Relaxed structures from a DFT study of vanadium (V, which isn't a vacancy) on Ga's site in GaAs (F-43m)

They can include metastable forms and reference structures, such as a clean host or a free molecule. Learned potentials proposed many of the starting structures, and made any amorphous part.

A periodic cell (As27Ga26V, charge -2, net moment 4 μB), relaxed in DD-RSH-CAM:
54
Lattice="-8.502 0 8.502 0 8.502 8.502 -8.502 8.502 0" pbc="T T T"
As -7.093 7.072 4.231
As -9.919 9.922 4.235
As -4.252 4.25 4.25
Ga -5.678 5.675 5.675
Ga -8.499 8.499 5.653
Ga -11.329 11.33 5.676
As -7.084 4.232 7.084
As -9.921 7.082 7.084
As -4.234 7.073 7.09
As -12.771 9.922 7.085
As -7.079 9.921 7.081
As -9.919 12.77 7.085
V -8.492 0.095 8.511
Ga -8.501 5.654 8.503
Ga -11.352 8.499 8.505
Ga -5.651 8.5 8.5
Ga -8.501 11.348 8.503
Ga -11.308 14.183 8.548
Ga -14.181 11.329 8.551
As -9.92 4.232 9.92
As -12.774 7.072 9.911
As -7.081 7.084 9.922
As -9.924 9.921 9.925
As -4.232 9.923 9.921
As -12.754 12.758 9.914
As -7.085 12.775 9.919
As -9.892 15.598 9.889
As -15.536 9.934 9.973
Ga -11.33 5.675 11.325
Ga -14.17 8.521 11.339
Ga -16.957 11.329 11.327
Ga -5.678 11.332 11.325
Ga -14.159 14.16 11.346
Ga -8.554 14.182 11.307
Ga -11.306 16.96 11.307
Ga -8.504 8.5 11.352
Ga -11.348 11.344 11.354
As -9.913 7.072 12.768
As -12.751 9.911 12.755
As -7.083 9.923 12.77
As -15.59 12.758 12.75
As -9.912 12.754 12.761
As -12.75 15.609 12.755
Ga -11.335 8.522 14.168
Ga -14.153 11.344 14.157
Ga -8.551 11.322 14.186
Ga -16.958 14.181 14.196
Ga -11.344 14.154 14.163
Ga -14.2 16.96 14.198
As -9.96 9.919 15.542
As -12.746 12.754 15.596
As -15.619 15.598 15.611
Ga -11.318 11.322 16.953
Ga -14.201 14.183 16.952

A periodic cell (As27Ga26V, charge +2, net moment 2 μB), relaxed in DD-RSH-CAM:
54
Lattice="-8.502 0 8.502 0 8.502 8.502 -8.502 8.502 0" pbc="T T T"
Ga -2.848 0.01 2.846
Ga -5.668 2.856 2.834
Ga -8.512 5.673 2.845
As -7.089 7.081 4.246
As -9.925 9.917 4.25
As -4.25 4.254 4.252
Ga -5.655 0.01 5.656
Ga -8.508 2.837 5.681
Ga -2.833 2.853 5.668
Ga -11.337 5.674 5.666
Ga -5.671 5.696 5.669
Ga -8.509 8.526 5.663
As -7.085 4.248 7.081
As -9.922 7.069 7.082
As -4.249 7.085 7.086
As -12.752 9.917 7.079
As -7.087 9.906 7.086
As -9.917 12.75 7.084
Ga -11.32 2.838 8.501
Ga -5.679 2.839 8.499
Ga -14.154 5.671 8.497
Ga -8.501 5.686 8.503
Ga -2.85 5.67 8.503
Ga -11.339 8.526 8.495
Ga -5.665 8.527 8.509
Ga -8.502 11.359 8.502
V -8.491 16.923 8.513
As -9.919 4.248 9.923
As -12.755 7.082 9.918
As -7.081 7.071 9.923
As -15.59 9.918 9.912
As -9.917 9.906 9.918
As -4.25 9.918 9.925
As -12.76 12.729 9.91
As -7.086 12.749 9.92
As -9.962 15.557 9.953
Ga -8.5 2.838 11.327
Ga -11.332 5.696 11.335
Ga -5.668 5.671 11.338
Ga -14.172 8.541 11.333
Ga -8.494 8.527 11.341
Ga -11.336 11.354 11.335
As -15.594 12.73 12.747
As -9.915 7.084 12.758
As -12.751 9.908 12.755
As -7.079 9.918 12.755
As -9.911 12.728 12.761
As -12.753 15.578 12.753
Ga -8.496 5.672 14.158
Ga -11.328 8.542 14.178
Ga -14.17 11.355 14.17
As -15.546 15.557 15.55
As -9.905 9.908 15.604
As -12.743 12.727 15.596

A periodic cell (As27Ga26V, net moment 2 μB), relaxed in DD-RSH-CAM:
54
Lattice="-8.502 0 8.502 0 8.502 8.502 -8.502 8.502 0" pbc="T T T"
Ga -2.841 0.023 2.837
Ga -2.84 5.674 2.838
Ga -8.508 5.657 2.853
As -7.082 7.093 4.246
As -4.25 4.246 4.251
As -9.916 9.924 4.256
Ga -5.665 0.022 5.663
Ga -8.507 2.829 5.68
Ga -5.666 5.673 5.661
Ga -8.504 8.497 5.668
Ga -11.33 11.341 5.674
Ga -5.67 11.338 5.67
As -7.081 4.258 7.078
As -9.919 7.079 7.085
As -4.25 7.092 7.078
As -12.747 9.923 7.088
As -7.083 9.916 7.084
As -9.912 12.761 7.092
Ga -11.326 2.828 8.502
Ga -5.677 2.833 8.498
Ga -14.152 5.657 8.501
Ga -8.502 5.661 8.502
Ga -2.855 5.658 8.499
Ga -11.335 8.497 8.501
Ga -5.669 8.496 8.503
Ga -8.503 11.33 8.502
V -8.493 16.914 8.511
As -9.926 4.259 9.925
As -12.757 7.093 9.923
As -7.085 7.079 9.92
As -15.6 9.921 9.905
As -9.92 9.916 9.921
As -4.26 9.926 9.917
As -12.766 12.742 9.917
As -7.094 12.762 9.913
As -9.954 15.558 9.949
Ga -8.504 2.833 11.327
Ga -5.667 5.67 11.338
Ga -14.17 8.529 11.336
Ga -8.502 8.496 11.336
Ga -11.336 11.337 11.335
Ga -5.677 11.343 11.331
As -7.09 9.926 12.748
As -15.59 12.743 12.741
As -9.925 7.093 12.757
As -12.751 9.932 12.756
As -9.919 12.741 12.768
As -12.753 15.605 12.754
Ga -8.503 5.659 14.151
Ga -11.333 8.53 14.175
Ga -11.339 14.171 14.168
As -9.899 9.912 15.61
As -12.739 12.74 15.59
As -15.555 15.558 15.556

A periodic cell (As27Ga26V, net moment 2 μB), relaxed in r2SCAN:
54
Lattice="-8.502 0 8.502 0 8.502 8.502 -8.502 8.502 0" pbc="T T T"
Ga -2.824 2.829 0.003
Ga -2.84 0.019 2.837
Ga -2.84 5.674 2.838
Ga -8.509 5.657 2.853
As -7.082 7.091 4.247
As -4.25 4.246 4.252
As -9.917 9.921 4.257
Ga -5.666 0.018 5.664
Ga -8.504 2.83 5.679
Ga -11.336 5.673 5.67
Ga -5.666 5.673 5.661
Ga -8.503 8.499 5.668
Ga -11.33 11.343 5.673
Ga -5.672 11.336 5.671
As -7.08 4.258 7.08
As -9.917 7.083 7.088
As -4.25 7.09 7.08
As -12.747 9.921 7.087
As -7.085 9.915 7.087
As -9.912 12.761 7.092
Ga -5.676 2.833 8.496
Ga -14.153 5.658 8.498
Ga -8.502 5.665 8.502
Ga -2.853 5.66 8.501
Ga -11.337 8.499 8.502
Ga -5.668 8.498 8.502
Ga -8.503 11.334 8.502
V -8.494 16.919 8.512
As -9.925 4.26 9.924
As -12.756 7.091 9.923
As -7.086 7.083 9.918
As -15.607 9.916 9.897
As -9.917 9.914 9.919
As -4.259 9.924 9.919
As -12.768 12.741 9.921
As -7.092 12.762 9.913
As -9.946 15.563 9.943
Ga -8.507 2.833 11.327
Ga -5.67 5.674 11.335
Ga -14.171 8.529 11.335
Ga -8.502 8.498 11.337
Ga -11.334 11.336 11.333
Ga -5.676 11.345 11.331
As -7.087 9.923 12.749
As -15.587 12.74 12.74
As -9.924 7.091 12.757
As -12.751 9.933 12.756
As -9.922 12.739 12.77
As -12.752 15.6 12.753
Ga -8.501 5.66 14.152
Ga -11.332 8.529 14.176
As -9.892 9.907 15.617
As -12.737 12.738 15.587
As -15.564 15.564 15.564
